Relaxed structures: SiC

Sheets with different numbers of (0001) layers were taken from layered SiC, stacked as in the bulk. Each sheet stands free in vacuum, and its atoms and in-plane lattice relaxed.

A sheet of SiC (P-6m2), 1 layer, relaxed in r2SCAN+rVV10 (VASP):
2
Lattice="3.0763 0 0 -1.5381 2.6641 0 0 0 13" pbc="T T F"
Si 0 0 6.5
C 0 1.776 6.5

A sheet of SiC (P-6m2), 1 layer, relaxed in LDA (GPAW):
2
Lattice="3.0715 0 0 -1.5358 2.66 0 0 0 13" pbc="T T F"
Si 0 0 6.5
C 0 1.773 6.5

A sheet of SiC (P-6m2), 2 layers, relaxed in r2SCAN+rVV10 (VASP):
4
Lattice="3.0773 0 0 -1.5386 2.665 0 0 0 16.328" pbc="T T F"
Si 0 0 6.439
C 0 1.777 6.428
C 0 0 9.899
Si 1.539 0.888 9.891

A sheet of SiC (P-6m2), 2 layers, relaxed in LDA (GPAW):
4
Lattice="3.0737 0 0 -1.5369 2.6619 0 0 0 16.328" pbc="T T F"
C 0 1.775 6.543
Si 0 0 6.567
C 0 0 9.78
Si 1.537 0.887 9.765

A sheet of SiC (P-6m2), 3 layers, relaxed in r2SCAN+rVV10 (VASP):
6
Lattice="3.0778 0 0 -1.5389 2.6654 0 0 0 19.6559" pbc="T T F"
Si 0 0 6.382
C 0 1.777 6.37
C 0 0 9.828
Si 1.539 0.888 9.828
Si 0 0 13.274
C 0 1.777 13.286

A sheet of SiC (P-6m2), 3 layers, relaxed in LDA (GPAW):
6
Lattice="3.0746 0 0 -1.5373 2.6627 0 0 0 19.6559" pbc="T T F"
Si 0 0 6.625
C 0 1.775 6.6
C 0 0 9.828
Si 1.537 0.888 9.828
Si 0 0 13.031
C 0 1.775 13.056
